Relaxed structures from a DFT study of interstitial W in As2Te3 (C2/m)

They can include metastable forms and reference structures, such as a clean host or a free molecule. Learned potentials proposed many of the starting structures, and made any amorphous part.

A periodic cell (As20Te30W, charge -3, net moment 1 μB), relaxed in r2SCAN+rVV10 with forces of up to 0.19 eV/Å left:
51
Lattice="-0.8559 0 9.9521 7.3066 -10.0542 0.0239 7.3066 10.0542 0.0239" pbc="T T T"
Te 5.275 -1.978 0.302
Te 12.919 0.03 0.291
Te 5.299 -5.986 0.374
Te 5.582 6.006 0.403
Te 5.326 1.829 0.592
As 10.017 4.039 1.225
As 10.423 -4.135 1.461
As 2.735 -1.978 1.478
As 10.478 0.167 1.455
As 2.617 2.018 1.45
W 9.369 -1.959 2.158
Te 7.185 -3.765 2.331
Te 7.219 3.938 2.559
Te 7.293 8.025 2.598
Te 7.246 -8.003 2.718
Te 7.41 -0.158 2.825
Te 3.35 -4.053 3.408
Te 10.891 1.938 3.438
Te 3.323 0.041 3.468
Te 3.405 4.14 3.483
Te 11.394 -2.132 3.904
As 0.779 0.071 4.123
As 8.324 1.958 4.092
As 8.141 5.957 4.074
As 8.34 -5.058 4.338
As 8.818 -2.614 4.635
As 12.493 -0.081 5.554
As 5.435 -6.007 5.754
As 5.429 -1.996 5.798
As 5.416 2.032 5.84
As 5.285 5.768 5.771
Te 2.898 -1.991 6.5
Te 2.895 2.097 6.547
Te 10.202 3.97 6.475
Te 10.11 -0.029 6.654
Te 10.214 -4.183 6.925
Te 6.323 7.99 6.949
Te 6.413 -7.89 7.342
Te 6.327 -4.007 7.324
Te 6.382 -0.019 7.332
Te 6.454 3.871 7.489
As 10.972 2.047 8.433
As 3.588 -3.972 8.542
As 10.967 -1.946 8.536
As 3.518 0.029 8.544
As 3.687 3.89 8.712
Te 8.268 -1.974 9.394
Te 0.975 0.014 9.543
Te 8.322 1.902 9.518
Te 8.348 -5.926 9.619
Te 8.295 6.064 9.551

A periodic cell (As20Te30W, charge -4), relaxed in r2SCAN+rVV10:
51
Lattice="-0.8559 0 9.9521 7.3066 -10.0542 0.0239 7.3066 10.0542 0.0239" pbc="T T T"
Te 5.544 -1.973 0.211
Te 5.559 -6.08 0.398
Te 5.444 1.928 0.377
Te 12.5 0.011 0.551
Te 4.644 6.011 0.786
As 2.849 -2.066 1.346
As 2.837 1.753 1.272
As 9.175 -4.277 1.422
As 10.073 4.117 1.503
W 7.892 -2.14 1.588
As 9.363 -0.081 1.935
Te 7.494 8.019 2.239
Te 7.596 3.951 2.643
Te 7.445 -8.032 2.717
Te 6.979 0.07 2.991
Te 6.351 -3.83 3.254
Te 3.469 0.032 3.339
Te 4.418 4.065 3.445
Te 3.216 -3.941 3.49
Te 11.655 -2.022 3.64
Te 11.466 2.088 3.581
As 9.216 -5.184 3.733
As 9.09 -2.628 3.942
As 0.902 -0.067 3.988
As 7.901 6.117 4.067
As 9.192 2.069 4.976
As 5.287 -6.334 5.55
As 12.445 -0.156 5.639
As 5.939 -2.055 5.706
As 5.379 2.381 5.711
As 5.157 6.156 5.778
Te 3.374 -1.936 6.221
Te 9.895 -0.036 6.546
Te 2.833 2.108 6.519
Te 10.076 4.053 6.529
Te 9.993 -4.076 6.773
Te 6.354 -8.148 7.155
Te 6.534 -4.205 7.235
Te 6.256 8.092 7.247
Te 6.531 0.363 7.285
Te 6.331 4.2 7.386
As 3.849 0.095 8.263
As 4.064 -4.129 8.596
As 3.359 4.037 8.632
As 10.814 1.883 8.807
As 10.742 -2.073 8.989
Te 7.995 -1.869 9.131
Te 8.015 -6.205 9.448
Te 1.163 -0.038 9.402
Te 8.536 6.001 9.559
Te 8.225 1.962 9.798

A periodic cell (As20Te30W, charge +4), relaxed in HSE06:
51
Lattice="-0.8559 0 9.9521 7.3066 -10.0542 0.0239 7.3066 10.0542 0.0239" pbc="T T T"
Te 5.584 6.011 0.172
Te 12.763 0.195 0.348
Te 5.299 1.953 0.32
Te 5.394 -5.985 0.393
Te 5.399 -2.118 0.372
As 10.485 -3.831 1.217
As 2.863 -2.235 1.407
As 10.164 0.251 1.382
As 2.811 1.688 1.439
As 10.157 4.04 1.428
Te 7.574 0.005 2.645
Te 7.434 3.982 2.649
Te 7.576 7.898 2.693
Te 7.706 -3.997 2.892
Te 7.532 -8.304 3.056
Te 11.594 -1.535 3.327
Te 3.755 -0.12 3.304
Te 3.6 -4.082 3.376
Te 10.873 2.069 3.471
Te 3.599 3.876 3.547
W 10.24 -3.573 3.843
As 8.361 2.014 4.177
As 8.426 5.891 4.217
As 1.312 -0.309 4.281
As 8.237 -1.988 4.369
As 8.641 -6.655 4.803
As 4.952 1.922 5.612
As 5.222 -2.022 5.748
As 4.891 6.16 5.696
As 5.37 -5.978 5.79
As 12.58 0.171 5.782
Te 9.769 -3.836 6.605
Te 2.756 -2.085 6.625
Te 10.18 4.05 6.571
Te 10.127 0.094 6.695
Te 2.494 1.886 6.673
Te 6.007 4.056 6.882
Te 6.198 8.071 7.021
Te 6.099 0.033 7.193
Te 6.251 -3.963 7.286
Te 6.306 -7.915 7.364
As 3.612 -4.124 8.534
As 10.977 -1.678 8.563
As 3.546 -0.298 8.63
As 10.93 2.154 8.58
As 3.59 3.948 8.703
Te 8.374 2.085 9.577
Te 8.387 5.948 9.626
Te 8.508 -1.896 9.68
Te 1.005 -0.147 9.652
Te 8.437 -5.831 9.936

A periodic cell (As20Te30W, charge +3, net moment 1 μB), relaxed in HSE06:
51
Lattice="-0.8559 0 9.9521 7.3066 -10.0542 0.0239 7.3066 10.0542 0.0239" pbc="T T T"
Te 5.518 6.019 0.184
Te 12.759 0.165 0.349
Te 5.299 1.96 0.338
Te 5.378 -5.991 0.405
Te 5.415 -2.117 0.353
As 10.377 -3.834 1.178
As 2.868 -2.2 1.418
As 10.192 0.241 1.384
As 2.816 1.761 1.45
As 10.137 4.046 1.413
Te 7.536 0.006 2.596
Te 7.406 3.997 2.621
Te 7.603 7.93 2.68
Te 7.604 -4.046 2.937
Te 7.549 -8.282 3.091
Te 3.767 -0.1 3.282
Te 3.578 -4.08 3.394
Te 11.675 -1.546 3.391
Te 10.837 2.064 3.451
Te 3.628 3.929 3.554
W 10.165 -3.487 3.772
As 8.319 2.009 4.131
As 8.398 5.897 4.199
As 8.159 -1.985 4.337
As 1.343 -0.284 4.287
As 8.695 -6.64 4.825
As 5.025 6.076 5.596
As 5.019 1.951 5.694
As 5.367 -5.977 5.796
As 5.222 -2.042 5.753
As 12.589 0.177 5.79
Te 9.912 -3.841 6.512
Te 2.758 -2.089 6.642
Te 10.175 4.034 6.575
Te 10.12 0.106 6.681
Te 2.52 1.883 6.657
Te 6.194 8.094 6.999
Te 6.098 0.011 7.194
Te 6.052 3.879 7.169
Te 6.273 -3.97 7.276
Te 6.305 -7.901 7.371
As 3.61 -4.115 8.55
As 10.968 -1.691 8.509
As 3.525 -0.32 8.629
As 10.937 2.14 8.587
As 3.636 3.947 8.706
Te 8.478 -1.882 9.617
Te 8.386 2.054 9.61
Te 8.379 5.965 9.615
Te 1.004 -0.124 9.672
Te 8.372 -5.85 9.929

A periodic cell (As20Te30W, charge +1, net moment 1 μB), relaxed in HSE06:
51
Lattice="-0.8559 0 9.9521 7.3066 -10.0542 0.0239 7.3066 10.0542 0.0239" pbc="T T T"
Te 5.411 -6.049 0.34
Te 5.414 -2.013 0.38
Te 12.735 0.063 0.36
Te 5.403 1.978 0.363
Te 5.323 6.016 0.386
As 10.105 -3.963 1.059
As 2.911 -2.084 1.427
As 10.21 4.026 1.382
As 2.889 1.861 1.475
As 10.277 0.052 1.554
Te 7.492 8.039 2.633
Te 7.043 -3.826 2.669
Te 7.538 0.058 2.725
Te 7.495 4.011 2.665
Te 7.594 -7.986 2.802
Te 3.577 -4.019 3.444
Te 3.642 -0.003 3.37
Te 10.964 1.99 3.426
W 9.55 -3.914 3.548
Te 11.268 -1.903 3.466
Te 3.921 3.891 3.585
As 1.141 -0.035 4.156
As 8.47 2.047 4.198
As 8.384 6.042 4.164
As 7.86 -2.077 4.34
As 8.788 -6.212 4.501
As 5.422 -6.052 5.807
As 5.254 -2.005 5.843
As 12.628 -0.034 5.781
As 5.347 6.004 5.774
As 5.204 2.037 5.851
Te 10.099 -3.957 6.338
Te 10.239 4.027 6.567
Te 2.764 -2.008 6.683
Te 10.155 -0.016 6.662
Te 2.764 1.923 6.768
Te 6.317 -8.071 7.302
Te 6.337 -4.002 7.261
Te 6.257 -0.041 7.331
Te 6.218 4.022 7.328
Te 6.244 8.038 7.287
As 3.539 -0.072 8.546
As 10.881 2.063 8.534
As 3.683 -4.018 8.6
As 10.933 -1.807 8.598
As 3.595 3.865 8.662
Te 8.369 -1.91 9.581
Te 8.41 2.02 9.647
Te 8.35 -6.042 9.663
Te 1.066 -0.014 9.664
Te 8.466 6.007 9.657

A periodic cell (As20Te30W), relaxed in HSE06:
51
Lattice="-0.8559 0 9.9521 7.3066 -10.0542 0.0239 7.3066 10.0542 0.0239" pbc="T T T"
Te 5.423 -6.055 0.325
Te 12.756 0.028 0.325
Te 5.511 -1.984 0.375
Te 5.411 2.016 0.359
Te 5.151 6.017 0.484
As 9.931 -4.067 1.128
As 10.215 3.997 1.293
As 3.009 -2.11 1.448
As 2.895 1.805 1.418
As 10.338 0.033 1.619
Te 7.594 8.064 2.641
Te 7.523 4.029 2.709
Te 7.597 -8.067 2.755
Te 6.977 -3.675 2.777
Te 7.6 0.111 2.82
Te 11.354 -1.957 3.381
Te 3.714 0.049 3.352
Te 11.055 2.035 3.425
Te 3.615 -4.007 3.493
W 9.47 -3.884 3.584
Te 3.927 3.97 3.651
As 1.219 -0.026 4.17
As 8.566 2.111 4.246
As 8.421 6.06 4.184
As 8.724 -6.186 4.392
As 7.888 -1.992 4.462
As 12.288 -0.24 5.484
As 5.553 -6.082 5.835
As 5.163 2.107 5.836
As 5.272 5.979 5.783
As 5.266 -2.003 5.865
Te 10.025 -3.939 6.376
Te 10.347 4.047 6.562
Te 2.779 -1.973 6.69
Te 9.972 -0.02 6.708
Te 2.731 1.952 6.785
Te 6.173 8.106 7.149
Te 6.308 -8.163 7.234
Te 6.386 -3.981 7.299
Te 6.25 -0.002 7.323
Te 6.182 4.043 7.345
As 10.947 1.975 8.448
As 3.592 -0.067 8.53
As 3.765 -4.066 8.596
As 10.905 -1.876 8.627
As 3.508 3.869 8.678
Te 8.241 -6.124 9.561
Te 8.432 2.021 9.636
Te 8.519 6.04 9.641
Te 8.348 -1.923 9.672
Te 1.109 -0.047 9.673

A periodic cell (As20Te30W, charge +3, net moment 1 μB), relaxed in HSE06:
51
Lattice="-0.8559 0 9.9521 7.3066 -10.0542 0.0239 7.3066 10.0542 0.0239" pbc="T T T"
Te 5.529 6.02 0.175
Te 12.756 0.17 0.345
Te 5.281 1.964 0.345
Te 5.378 -5.982 0.4
Te 5.39 -2.111 0.356
As 10.401 -3.839 1.179
As 2.854 -2.191 1.421
As 10.181 0.237 1.385
As 2.792 1.762 1.449
As 10.144 4.051 1.424
Te 7.543 -0.005 2.61
Te 7.42 3.989 2.657
Te 7.594 7.914 2.691
Te 7.627 -4.069 2.941
Te 7.525 -8.269 3.075
Te 3.745 -0.097 3.291
Te 3.595 -4.075 3.379
Te 11.668 -1.537 3.383
Te 10.857 2.068 3.446
Te 3.628 3.911 3.546
W 10.191 -3.498 3.783
As 8.346 1.995 4.151
As 8.424 5.895 4.221
As 1.316 -0.278 4.284
As 8.188 -2.005 4.35
As 8.67 -6.61 4.797
As 4.97 6.085 5.589
As 5.012 1.939 5.693
As 5.361 -5.975 5.807
As 5.214 -2.033 5.763
As 12.593 0.182 5.794
Te 9.874 -3.85 6.54
Te 2.744 -2.082 6.636
Te 10.166 4.036 6.575
Te 10.124 0.104 6.689
Te 2.516 1.892 6.674
Te 6.184 8.084 6.997
Te 6.1 0.01 7.211
Te 6.05 3.869 7.16
Te 6.251 -3.964 7.295
Te 6.305 -7.895 7.388
As 3.592 -4.11 8.544
As 10.983 -1.696 8.521
As 3.517 -0.291 8.638
As 10.926 2.144 8.587
As 3.626 3.935 8.686
Te 8.488 -1.887 9.629
Te 8.378 2.054 9.609
Te 8.367 5.971 9.622
Te 0.989 -0.123 9.669
Te 8.373 -5.849 9.927

A periodic cell (As20Te30W, charge -4), relaxed in HSE06:
51
Lattice="-0.8559 0 9.9521 7.3066 -10.0542 0.0239 7.3066 10.0542 0.0239" pbc="T T T"
Te 5.388 -6.127 0.194
Te 5.484 -1.918 0.181
Te 5.196 2.077 0.314
Te 5.117 6.062 0.349
Te 12.554 -0.129 0.437
As 2.638 2.029 1.136
As 10.082 4.047 1.151
As 9.874 -4.033 1.405
As 3.03 -2.005 1.525
As 10.279 0.277 1.762
W 9.304 -1.84 2.503
Te 7.294 -3.989 2.565
Te 7.832 8.053 2.839
Te 7.43 -8.175 2.868
Te 7.392 0.229 3.003
Te 7.699 4.049 2.965
Te 3.901 -4.056 3.261
Te 3.834 0.05 3.281
Te 3.425 4.092 3.277
Te 11.665 -2.252 3.547
Te 11.412 2.078 3.618
As 8.262 -5.926 4.093
As 1.448 0.048 4.313
As 8.829 6.03 4.33
As 8.879 2.232 4.535
As 8.265 -1.54 4.704
As 12.238 -0.376 5.486
As 4.868 5.94 5.591
As 5.276 -6.524 5.681
As 5.319 -1.844 5.666
As 5.519 2.249 5.872
Te 2.935 2.055 6.342
Te 9.804 -0.1 6.451
Te 10.15 3.96 6.507
Te 9.762 -4.017 6.642
Te 2.805 -1.99 6.564
Te 6.044 7.834 7.018
Te 6.196 -3.829 7.119
Te 6.204 -8.37 7.312
Te 6.182 0.105 7.259
Te 6.465 3.992 7.57
As 3.787 -3.83 8.441
As 3.461 0.094 8.418
As 10.578 -2.135 8.632
As 3.47 4.081 8.584
As 10.986 1.882 8.683
Te 8.216 -6.339 9.287
Te 8.03 -2.039 9.647
Te 0.98 -0.161 9.59
Te 8.347 6.051 9.647
Te 8.242 1.939 9.662

A periodic cell (As20Te30W, charge -3, net moment 1 μB), relaxed in HSE06:
51
Lattice="-0.8559 0 9.9521 7.3066 -10.0542 0.0239 7.3066 10.0542 0.0239" pbc="T T T"
Te 5.616 -1.957 0.374
Te 5.329 2.141 0.354
Te 5.71 -5.99 0.509
W 7.619 -3.929 0.478
Te 12.611 -0.046 0.469
Te 4.84 5.949 0.535
As 3.07 -2.181 1.231
As 2.858 1.757 1.39
As 10.444 4.144 1.434
As 10.106 0.056 1.473
As 9.439 -4.296 1.947
Te 7.408 7.934 2.441
Te 7.474 4.096 2.488
Te 7.359 0.275 2.6
Te 7.478 -8.236 2.797
Te 7.032 -3.68 3.186
Te 3.583 -0.115 3.322
Te 3.547 -3.94 3.424
Te 10.646 -1.956 3.379
Te 10.909 2.121 3.382
Te 3.733 3.83 3.636
As 8.295 6.05 4.036
As 1.072 -0.29 4.058
As 8.405 2.196 4.089
As 8.212 -1.58 4.247
As 8.554 -6.542 4.419
As 4.975 2.22 5.405
As 5.196 6.078 5.727
As 5.682 -6.369 5.797
As 12.581 -0.246 5.777
As 5.807 -1.762 6.146
Te 3.23 -1.975 6.524
Te 10.53 4.055 6.517
Te 9.993 -3.943 6.636
Te 2.633 1.883 6.577
Te 10.109 0.075 6.654
Te 6.153 3.999 6.989
Te 6.418 -8.383 7.247
Te 6.283 7.922 7.273
Te 6.61 -3.939 7.516
Te 6.524 0.368 7.45
As 3.777 -3.997 8.275
As 3.853 0.277 8.436
As 10.941 1.809 8.551
As 3.308 4.177 8.583
As 10.71 -2.219 8.752
Te 8.606 5.999 9.411
Te 8.073 -6.208 9.456
Te 1.258 -0.046 9.511
Te 8.179 -1.789 9.581
Te 8.5 2.173 9.58

A periodic cell (As20Te30W, charge +2), relaxed in HSE06:
51
Lattice="-0.8559 0 9.9521 7.3066 -10.0542 0.0239 7.3066 10.0542 0.0239" pbc="T T T"
Te 5.466 -2.035 0.273
Te 5.415 -5.94 0.364
Te 5.42 1.879 0.364
Te 12.732 -0.019 0.596
Te 5.425 6.014 0.572
W 10.73 -2.029 0.865
As 2.79 -2.028 1.44
As 2.882 1.874 1.406
As 10.187 4.124 1.434
As 9.691 -4.258 1.522
As 9.688 0.196 1.514
Te 7.444 -4.031 2.833
Te 7.437 -0.031 2.819
Te 7.697 8.026 2.869
Te 7.628 -8.098 3.005
Te 7.627 4.04 3.007
Te 3.759 -4.064 3.247
Te 3.76 0.006 3.249
Te 11.042 1.804 3.207
Te 3.739 4.189 3.181
Te 10.956 -2.027 3.639
As 8.4 -2.025 4.246
As 1.423 -0.071 4.401
As 8.731 6.071 4.43
As 8.833 -6.341 4.571
As 8.827 2.281 4.57
As 5.233 -6.181 5.58
As 5.239 2.103 5.589
As 5.328 -2.028 5.732
As 12.591 -0.023 5.678
As 5.281 6.009 5.654
Te 2.735 2.102 6.34
Te 2.813 -2.031 6.391
Te 10.035 3.891 6.362
Te 10.201 -3.917 6.835
Te 10.205 -0.144 6.833
Te 6.57 8.019 6.824
Te 6.265 -4.163 7.115
Te 6.275 0.087 7.133
Te 6.27 -8.052 7.185
Te 6.272 3.985 7.183
As 3.607 4.269 8.635
As 3.667 -4.003 8.696
As 11.201 -2.026 8.666
As 3.675 -0.061 8.701
As 10.915 1.726 8.659
Te 7.957 -2.048 9.056
Te 8.314 -5.971 9.563
Te 1.091 -0.004 9.62
Te 8.317 1.916 9.561
Te 8.395 5.999 9.646

A periodic cell (As20Te30W, net moment 2 μB), relaxed in HSE06:
51
Lattice="-0.8559 0 9.9521 7.3066 -10.0542 0.0239 7.3066 10.0542 0.0239" pbc="T T T"
Te 5.425 -6.051 0.33
Te 5.519 -2.01 0.348
Te 12.783 0.069 0.343
Te 5.433 1.99 0.38
Te 5.204 6.036 0.487
As 9.989 -3.978 1.104
As 10.201 4.011 1.292
As 2.986 -2.101 1.458
As 2.93 1.822 1.472
As 10.367 0.066 1.643
Te 7.488 4.018 2.637
Te 7.629 8.098 2.591
Te 7.592 0.083 2.7
Te 7.624 -8.028 2.809
Te 6.927 -3.868 2.831
Te 11.423 -1.98 3.401
Te 3.75 0.012 3.362
Te 10.999 2.023 3.441
Te 3.544 -4.013 3.53
W 9.478 -3.893 3.614
Te 3.929 3.941 3.594
As 1.251 -0.03 4.182
As 8.478 2.082 4.191
As 8.348 6.046 4.155
As 7.904 -2.018 4.349
As 8.786 -6.229 4.488
As 12.336 -0.229 5.518
As 5.467 -6.054 5.786
As 5.308 -1.992 5.828
As 5.22 5.93 5.761
As 5.128 2.074 5.866
Te 9.981 -3.95 6.406
Te 10.268 4.027 6.566
Te 2.806 -1.982 6.692
Te 10.005 -0.028 6.708
Te 2.686 1.951 6.812
Te 6.157 8.044 7.12
Te 6.287 -8.114 7.189
Te 6.373 -3.996 7.248
Te 6.255 0.011 7.319
Te 6.179 4.02 7.342
As 3.58 -0.098 8.546
As 10.969 2.053 8.476
As 3.762 -3.993 8.605
As 10.894 -1.792 8.619
As 3.573 3.881 8.727
Te 8.344 -1.881 9.616
Te 8.506 6.058 9.641
Te 8.316 -6.074 9.683
Te 1.103 -0.04 9.69
Te 8.459 2.026 9.652

A periodic cell (As20Te30W, charge +3, net moment 3 μB), relaxed in HSE06:
51
Lattice="-0.8559 0 9.9521 7.3066 -10.0542 0.0239 7.3066 10.0542 0.0239" pbc="T T T"
Te 5.328 -2.033 0.219
Te 5.364 -5.958 0.354
Te 5.365 1.896 0.355
Te 12.913 0.041 0.504
Te 5.607 5.952 0.478
W 11.08 -2.032 0.81
As 2.849 -2.03 1.409
As 2.842 1.879 1.367
As 10.148 4.114 1.387
As 10.031 -4.32 1.525
As 10.03 0.255 1.527
Te 7.484 -8.095 2.783
Te 7.484 4.036 2.782
Te 7.527 8.022 2.773
Te 7.7 -3.958 2.867
Te 7.699 -0.107 2.865
Te 3.65 -4.048 3.302
Te 3.649 -0.013 3.309
Te 10.969 1.92 3.404
Te 3.663 4.073 3.384
Te 11.339 -2.03 3.541
As 1.196 -0.032 4.217
As 8.506 6.024 4.243
As 8.522 -6.172 4.315
As 8.523 2.111 4.311
As 8.834 -2.031 4.363
As 5.316 -6.102 5.741
As 5.176 -2.03 5.67
As 5.315 2.039 5.736
As 5.36 6 5.827
As 12.669 -0.005 5.853
Te 2.837 2.112 6.482
Te 10.142 3.879 6.503
Te 2.722 -2.03 6.576
Te 10.146 0.012 6.649
Te 10.145 -4.071 6.652
Te 6.23 -4.019 7.137
Te 6.232 -0.041 7.135
Te 6.324 -8.017 7.327
Te 6.324 3.955 7.322
Te 6.143 8.023 7.411
As 10.711 -2.028 8.217
As 3.541 -4.011 8.487
As 3.544 -0.05 8.491
As 3.726 3.963 8.729
As 11.034 2.024 8.759
Te 8.001 -2.031 9.316
Te 8.405 -6.021 9.623
Te 1.063 0.004 9.59
Te 8.405 1.955 9.625
Te 8.368 5.991 9.614

A periodic cell (As20Te30W, charge +4), relaxed in HSE06:
51
Lattice="-0.8559 0 9.9521 7.3066 -10.0542 0.0239 7.3066 10.0542 0.0239" pbc="T T T"
Te 5.372 -2.012 0.29
Te 5.376 6.053 0.337
Te 5.388 -5.858 0.428
Te 12.686 -0.018 0.355
Te 5.39 1.836 0.434
As 2.792 -2.009 1.336
As 10.265 -4.291 1.361
As 10.268 0.269 1.357
As 2.812 1.844 1.39
As 10.116 4.185 1.409
W 9.005 -2.011 2.015
Te 7.368 -8.104 2.472
Te 7.369 4.082 2.47
Te 7.396 8.043 2.522
Te 7.325 -3.842 2.968
Te 7.327 -0.175 2.957
Te 10.79 1.958 3.346
Te 3.481 4.072 3.327
Te 3.434 -4.071 3.41
Te 3.436 0.048 3.411
Te 11.114 -2.012 3.572
As 8.277 -6.105 4.008
As 0.918 -0.003 4.047
As 8.281 2.083 4.005
As 8.224 6.034 4.071
As 9.217 -2.01 5.346
As 5.409 -2.01 5.732
As 5.348 -6.05 5.767
As 5.354 2.03 5.767
As 12.637 0.018 5.875
As 5.332 6.016 5.854
Te 2.905 -2.008 6.515
Te 2.884 2.065 6.589
Te 10.185 3.97 6.613
Te 10.106 -4.118 6.682
Te 10.105 0.098 6.683
Te 6.324 -4.033 7.236
Te 6.325 0.011 7.239
Te 6.272 -8.034 7.329
Te 6.272 4.012 7.333
Te 6.322 8.043 7.311
As 3.616 -3.908 8.497
As 3.616 -0.117 8.499
As 10.909 -2.011 8.656
As 10.951 2.344 8.694
As 3.642 3.687 8.676
Te 8.21 -2.015 9.356
Te 1.081 -0.045 9.537
Te 8.377 -6.051 9.594
Te 8.378 2.027 9.59
Te 8.387 6.078 9.561

A periodic cell (As20Te30W, charge +2), relaxed in HSE06:
51
Lattice="-0.8559 0 9.9521 7.3066 -10.0542 0.0239 7.3066 10.0542 0.0239" pbc="T T T"
Te 5.319 -1.978 0.33
Te 12.885 0.073 0.305
Te 5.428 6.013 0.272
Te 5.308 -5.92 0.369
Te 5.246 1.924 0.437
As 2.687 1.949 1.344
As 10.045 4.066 1.277
As 10.406 -4.254 1.475
As 2.846 -2.013 1.484
As 10.559 0.248 1.489
W 9.555 -1.974 2.341
Te 7.431 -3.919 2.469
Te 7.397 8.08 2.479
Te 7.276 -7.976 2.593
Te 7.337 4.018 2.555
Te 7.482 -0.058 2.854
Te 3.424 -4.018 3.385
Te 3.374 0.055 3.404
Te 10.895 2.05 3.455
Te 3.477 4.064 3.454
Te 11.649 -2.302 3.744
As 8.225 -5.916 4.046
As 0.869 0.049 4.071
As 8.38 2.129 4.137
As 8.226 6.038 4.067
As 8.497 -1.74 4.621
As 12.357 -0.349 5.506
As 5.461 -5.962 5.82
As 5.295 -1.946 5.775
As 5.436 2.02 5.929
As 5.379 5.751 5.93
Te 9.924 -0.182 6.408
Te 2.914 2.07 6.523
Te 10.26 4.017 6.54
Te 10.147 -4.116 6.647
Te 2.789 -1.973 6.578
Te 6.187 7.965 7.13
Te 6.273 -3.905 7.261
Te 6.283 -0.045 7.375
Te 6.434 -7.779 7.481
Te 6.321 3.873 7.64
As 3.53 -3.927 8.443
As 10.652 -2.167 8.439
As 3.522 -0.04 8.565
As 11.257 2.205 8.62
As 3.561 3.87 8.626
Te 8.153 -2.095 9.546
Te 0.988 0.017 9.584
Te 8.343 6.062 9.58
Te 8.274 -5.892 9.68
Te 8.409 1.824 9.747

A periodic cell (As20Te30W, charge -1, net moment 1 μB), relaxed in HSE06:
51
Lattice="-0.8559 0 9.9521 7.3066 -10.0542 0.0239 7.3066 10.0542 0.0239" pbc="T T T"
Te 5.321 -6.119 0.302
Te 5.482 1.985 0.347
Te 5.501 -1.978 0.377
Te 12.237 0.003 0.474
Te 4.956 6.126 0.512
W 8.033 -2.214 1.338
As 2.939 1.892 1.285
As 2.686 -1.901 1.402
As 9.437 -4.35 1.563
As 9.467 -0.052 1.608
As 10.228 4.135 1.562
Te 6.891 -4.412 2.506
Te 7.631 8.139 2.767
Te 7.709 -7.967 3.026
Te 7.635 4.065 3.006
Te 3.756 0.022 3.227
Te 3.668 -3.934 3.358
Te 7.397 -0.425 3.384
Te 11.245 2.128 3.418
Te 11.65 -1.79 3.522
Te 4.169 4.013 3.512
As 9.087 -2.396 3.762
As 1.412 0.036 4.362
As 8.568 6.139 4.404
As 9.034 -6.234 4.589
As 8.959 2.312 4.647
As 5.202 2.42 5.436
As 5.03 -6.166 5.526
As 5.235 6.284 5.608
As 12.504 0.001 5.73
As 5.309 -2.058 5.803
Te 2.713 2.1 6.362
Te 10.009 -0.009 6.54
Te 9.817 4.064 6.488
Te 10.105 -3.968 6.594
Te 2.833 -1.983 6.559
Te 6.192 -4.189 7.122
Te 6.245 4.149 7.143
Te 6.111 -7.903 7.211
Te 6.28 0.031 7.228
Te 6.264 8.146 7.214
As 3.534 4.315 8.547
As 3.972 0.001 8.579
As 10.524 1.787 8.633
As 3.671 -4.069 8.684
As 10.846 -1.994 8.736
Te 8.095 -2.145 8.879
Te 8.274 -6.053 9.471
Te 1.102 0.071 9.592
Te 8.043 1.896 9.735
Te 8.411 6.035 9.663

A periodic cell (As20Te30W, charge -2), relaxed in HSE06:
51
Lattice="-0.8559 0 9.9521 7.3066 -10.0542 0.0239 7.3066 10.0542 0.0239" pbc="T T T"
Te 5.506 -1.98 0.298
Te 12.696 -0.019 0.273
Te 5.577 -5.935 0.357
Te 4.961 6.098 0.516
Te 5.076 1.928 0.655
As 9.778 -4.027 1.266
As 10.292 4.096 1.307
As 2.893 -2.075 1.428
As 10.31 0.225 1.49
As 2.407 1.788 1.533
Te 7.565 7.885 2.302
Te 7.62 3.96 2.367
Te 7.01 -8.291 2.563
Te 7.431 0.027 2.957
Te 6.948 -3.882 3.28
Te 3.526 -3.991 3.436
Te 11.591 -2.105 3.447
Te 10.957 1.999 3.446
Te 3.22 0.054 3.526
Te 4.475 4.277 3.642
As 9.296 -6.374 3.848
W 9.585 -3.923 3.829
As 0.627 -0.17 4.018
As 8.317 5.959 3.991
As 8.441 2.135 4.159
As 8.466 -1.761 4.731
As 12.206 -0.447 5.498
As 6.109 -1.974 5.569
As 5.735 -5.985 5.831
As 5.243 2.174 5.895
As 5.3 5.876 5.992
Te 10.036 -4.112 6.514
Te 10.499 4.056 6.457
Te 2.998 -1.923 6.568
Te 9.789 -0.093 6.574
Te 2.699 2.126 6.658
Te 6.482 -8.037 7.338
Te 6.547 -3.924 7.311
Te 6.124 8.133 7.322
Te 6.43 0.138 7.393
Te 6.205 3.954 7.582
As 3.754 -3.778 8.334
As 10.668 -1.943 8.571
As 3.579 -0.14 8.56
As 11.278 2.249 8.591
As 3.397 3.737 8.829
Te 8.162 -1.92 9.64
Te 0.968 -0.114 9.574
Te 8.523 6.05 9.574
Te 8.113 -6.121 9.652
Te 8.529 2.065 9.661

A periodic cell (As20Te30W, charge -3, net moment 1 μB), relaxed in HSE06:
51
Lattice="-0.8559 0 9.9521 7.3066 -10.0542 0.0239 7.3066 10.0542 0.0239" pbc="T T T"
Te 12.924 0.027 0.234
Te 5.287 -5.988 0.336
Te 5.268 -1.996 0.311
Te 5.58 5.997 0.403
Te 5.293 1.852 0.594
As 10.037 4.005 1.175
As 10.446 -4.101 1.444
As 10.542 0.134 1.423
As 2.789 -1.998 1.496
As 2.587 2.012 1.47
W 9.371 -1.944 2.119
Te 7.23 -3.787 2.3
Te 7.285 3.929 2.573
Te 7.334 7.999 2.598
Te 7.278 -8.046 2.729
Te 7.43 -0.129 2.696
Te 3.377 -4.05 3.403
Te 10.909 1.904 3.406
Te 3.333 0.046 3.454
Te 3.393 4.196 3.475
Te 11.343 -2.237 3.891
As 8.357 1.93 4.035
As 0.809 0.021 4.111
As 8.189 5.946 4.074
As 8.373 -4.994 4.34
As 8.794 -2.536 4.576
As 12.395 -0.211 5.446
As 5.412 -6.008 5.759
As 5.362 -1.941 5.822
As 5.359 2.063 5.915
As 5.332 5.703 5.896
Te 10.209 3.968 6.481
Te 2.865 -1.956 6.555
Te 2.866 2.102 6.636
Te 10.102 -0.034 6.665
Te 10.224 -4.204 6.921
Te 6.287 7.995 6.939
Te 6.287 -3.976 7.272
Te 6.378 -7.858 7.355
Te 6.335 0.006 7.376
Te 6.415 3.869 7.566
As 11.041 2.059 8.416
As 3.573 -3.957 8.537
As 10.912 -1.941 8.493
As 3.516 0.071 8.614
As 3.626 3.915 8.765
Te 8.275 -1.978 9.345
Te 0.991 0.032 9.594
Te 8.376 1.881 9.551
Te 8.326 6.071 9.57
Te 8.354 -5.878 9.669
